Relaxed structures: Mg5La2Y

Films of Mg5La2Y with (110) faces were cut to different thicknesses. Each has the bulk's composition, and bare surfaces. Indices refer to the conventional cell of the ordered crystal (Fmmm). On the tetragonal axes of the simpler crystal in which Mg and Y aren't told apart, (110) is of the type {100}. The in-plane lattice was held at the bulk's, and all atoms relaxed.

Mg5La2Y (I4/mmm), relaxed in PBEsol:
{"group": "I4/mmm", "cell": {"a": 5.137, "c": 16.322}, "sites": [["La", "4e", 0, 0, 0.2601], ["Mg", "2b", 0, 0, 0.5], ["Mg", "8g", 0, 0.5, 0.1126], ["Y", "2a", 0, 0, 0]]}

The (110) surface of Mg5La2Y (I4/mmm), 5.2 Å film, relaxed in r2SCAN:
16
Lattice="16.4563 0.0037 0 -0.0012 5.2193 0 0 0 15.577" pbc="T T F"
Mg 6.364 0.007 6.237
Mg 10.094 0.007 6.239
Mg 1.8 0.005 6.33
Mg 14.661 0.008 6.332
Mg 0.003 2.615 6.807
La 4.027 2.616 6.842
Y 8.228 2.617 6.77
La 12.431 2.618 6.842
La 4.204 0.006 8.735
La 12.256 0.008 8.735
Y 0.003 0.005 8.807
Mg 8.228 0.007 8.77
Mg 6.431 2.616 9.247
Mg 10.027 2.617 9.245
Mg 1.867 2.615 9.34
Mg 14.593 2.618 9.338

The (110) surface of Mg5La2Y (I4/mmm), 5.2 Å film, relaxed in PBEsol:
16
Lattice="16.2848 0.0044 0 -0.0009 5.1424 0 0 0 15.577" pbc="T T F"
Mg 1.853 0.006 6.233
Mg 14.437 0.009 6.234
Mg 6.325 0.007 6.256
Mg 9.962 0.008 6.257
Mg 0.002 2.576 6.688
La 4.008 2.577 6.883
Y 8.143 2.578 6.93
La 12.279 2.58 6.883
Y 0.003 0.005 8.647
La 4.138 0.006 8.694
La 12.151 0.008 8.694
Mg 8.143 0.007 8.889
Mg 1.82 2.577 9.321
Mg 6.293 2.578 9.344
Mg 9.994 2.579 9.343
Mg 14.469 2.58 9.32

The (110) surface of Mg5La2Y (I4/mmm), 7.7 Å film, relaxed in r2SCAN:
24
Lattice="16.4563 0.0037 0 -0.0012 5.2193 0 0 0 18.1523" pbc="T T F"
Mg 1.801 0.007 6.514
Mg 6.389 0.008 6.51
Mg 10.072 0.009 6.511
Mg 14.66 0.01 6.514
La 4.069 2.617 6.466
Y 8.23 2.618 6.54
La 12.391 2.619 6.466
Mg 0.002 2.616 6.785
Y 0.002 0.007 9.076
La 4.333 0.008 9.076
Mg 8.231 0.009 9.076
La 12.128 0.01 9.076
Mg 1.964 2.617 9.076
Mg 6.371 2.618 9.076
Mg 10.089 2.619 9.076
Mg 14.496 2.62 9.076
Mg 0.002 2.616 11.368
Mg 1.801 0.007 11.638
Mg 6.389 0.008 11.642
Mg 10.072 0.009 11.642
Mg 14.66 0.01 11.638
Y 8.23 2.618 11.613
La 4.069 2.617 11.687
La 12.391 2.619 11.686

The (110) surface of Mg5La2Y (I4/mmm), 7.7 Å film, relaxed in PBEsol:
24
Lattice="16.2848 0.0044 0 -0.0009 5.1424 0 0 0 18.1523" pbc="T T F"
Mg 6.298 0.008 6.512
Mg 9.992 0.009 6.511
La 4.046 2.579 6.52
La 12.243 2.581 6.521
Mg 1.828 0.007 6.552
Mg 14.462 0.01 6.552
Y 8.145 2.58 6.577
Mg 0.001 2.578 6.798
Y 0.002 0.007 9.076
La 4.288 0.008 9.076
Mg 8.145 0.009 9.076
La 12.002 0.01 9.076
Mg 1.973 2.578 9.076
Mg 6.296 2.58 9.076
Mg 9.992 2.581 9.077
Mg 14.315 2.582 9.077
Mg 0.002 2.578 11.354
Mg 1.828 0.007 11.601
Mg 6.297 0.008 11.641
Mg 9.991 0.009 11.64
Mg 14.462 0.011 11.601
La 4.046 2.579 11.631
Y 8.144 2.58 11.576
La 12.243 2.581 11.632

The (110) surface of Mg5La2Y (I4/mmm), 10.3 Å film, relaxed in r2SCAN:
32
Lattice="16.4563 0.0037 0 -0.0012 5.2193 0 0 0 20.7277" pbc="T T F"
Mg 6.568 0.01 6.124
Mg 9.894 0.011 6.125
Mg 1.823 0.009 6.335
Mg 14.638 0.012 6.335
La 4.179 2.619 6.617
La 12.282 2.621 6.617
Mg 0.002 2.618 6.766
Y 8.23 2.62 6.973
La 4.34 0.009 8.66
La 12.123 0.011 8.661
Y 0.003 0.008 8.871
Mg 8.231 0.01 9.192
Mg 2.001 2.619 9.156
Mg 14.461 2.621 9.156
Mg 6.247 2.62 9.418
Mg 10.213 2.62 9.417
Mg 1.986 0.009 11.31
Mg 14.476 0.012 11.31
Mg 0.003 2.618 11.536
Mg 6.233 0.01 11.572
Mg 10.229 0.011 11.571
Y 8.23 2.62 11.857
La 3.894 2.619 12.067
La 12.567 2.621 12.067
Y 0.003 0.008 13.755
Mg 8.231 0.01 13.962
La 4.055 0.009 14.11
La 12.408 0.011 14.11
Mg 6.41 2.62 14.393
Mg 10.052 2.62 14.392
Mg 1.666 2.619 14.604
Mg 14.795 2.621 14.602

The (110) surface of Mg5La2Y (I4/mmm), 10.3 Å film, relaxed in PBEsol:
32
Lattice="16.2848 0.0044 0 -0.0009 5.1424 0 0 0 20.7277" pbc="T T F"
Mg 6.518 0.01 6.084
Mg 9.772 0.011 6.085
Mg 1.908 0.009 6.368
Mg 14.382 0.012 6.369
Mg 0.003 2.58 6.73
La 4.233 2.581 6.699
La 12.056 2.583 6.699
Y 8.145 2.582 7.085
La 4.356 0.009 8.671
La 11.935 0.012 8.672
Y 0.003 0.008 8.807
Mg 2.02 2.58 9.111
Mg 14.27 2.583 9.11
Mg 8.145 0.01 9.265
Mg 6.179 2.581 9.513
Mg 10.111 2.582 9.512
Mg 1.969 0.009 11.214
Mg 14.322 0.012 11.215
Mg 0.002 2.58 11.462
Mg 6.128 0.01 11.616
Mg 10.163 0.011 11.618
Y 8.145 2.582 11.92
La 3.792 2.581 12.057
La 12.497 2.583 12.056
Y 0.003 0.008 13.643
La 3.915 0.009 14.028
Mg 8.145 0.01 13.998
La 12.377 0.012 14.029
Mg 6.24 2.581 14.36
Mg 10.05 2.582 14.359
Mg 1.629 2.58 14.644
Mg 14.66 2.583 14.643

The (110) surface of Mg5La2Y (I4/mmm), 12.9 Å film, relaxed in r2SCAN:
40
Lattice="16.4563 0.0037 0 -0.0012 5.2193 0 0 0 23.303" pbc="T T F"
La 4.074 2.62 6.425
Y 8.231 2.621 6.442
La 12.388 2.622 6.425
Mg 1.757 0.01 6.544
Mg 6.423 0.011 6.483
Mg 10.04 0.012 6.483
Mg 14.706 0.013 6.544
Mg 0.003 2.619 6.766
La 4.329 0.011 9.012
La 12.134 0.012 9.012
Mg 6.414 2.621 9.013
Mg 10.048 2.622 9.013
Y 0.004 0.01 9.141
Mg 8.232 0.012 9.074
Mg 1.915 2.62 9.072
Mg 14.547 2.623 9.072
Mg 1.926 0.011 11.652
Mg 6.405 0.012 11.652
Mg 10.059 0.012 11.652
Mg 14.537 0.013 11.652
Mg 0.003 2.62 11.652
La 4.014 2.621 11.652
Y 8.231 2.622 11.652
La 12.448 2.623 11.652
Y 0.004 0.011 14.162
Mg 8.232 0.013 14.229
Mg 1.915 2.621 14.231
Mg 14.547 2.624 14.231
La 4.329 0.012 14.291
La 12.134 0.013 14.291
Mg 6.414 2.622 14.29
Mg 10.048 2.623 14.29
Mg 0.003 2.621 16.537
Mg 1.757 0.011 16.759
Mg 6.423 0.012 16.82
Mg 10.04 0.013 16.82
Mg 14.706 0.014 16.759
La 4.074 2.622 16.878
Y 8.231 2.622 16.861
La 12.388 2.623 16.878

The (110) surface of Mg5La2Y (I4/mmm), 12.9 Å film, relaxed in PBEsol:
40
Lattice="16.2848 0.0044 0 -0.0009 5.1424 0 0 0 23.303" pbc="T T F"
Mg 6.329 0.011 6.506
Mg 9.963 0.012 6.505
La 4.053 2.582 6.547
La 12.238 2.584 6.547
Mg 1.792 0.01 6.602
Mg 14.5 0.013 6.602
Y 8.146 2.583 6.558
Mg 0.003 2.58 6.824
La 4.271 0.011 9.039
La 12.021 0.013 9.039
Mg 8.146 0.012 9.093
Mg 1.918 2.581 9.125
Mg 6.325 2.582 9.081
Mg 9.966 2.583 9.081
Mg 14.373 2.585 9.125
Y 0.003 0.009 9.152
Mg 1.922 0.011 11.651
Mg 6.31 0.012 11.651
Mg 9.982 0.013 11.652
Mg 14.37 0.014 11.652
Mg 0.003 2.581 11.652
La 3.994 2.582 11.651
Y 8.145 2.583 11.652
La 12.297 2.584 11.652
Y 0.004 0.011 14.151
Mg 8.146 0.013 14.21
Mg 1.918 2.582 14.178
Mg 6.325 2.583 14.222
Mg 9.966 2.585 14.222
Mg 14.373 2.586 14.178
La 4.271 0.012 14.264
La 12.021 0.014 14.264
Mg 0.003 2.582 16.479
Mg 1.792 0.011 16.701
Mg 14.5 0.015 16.701
Y 8.145 2.584 16.746
Mg 6.329 0.013 16.798
Mg 9.963 0.013 16.797
La 4.053 2.583 16.756
La 12.238 2.585 16.756
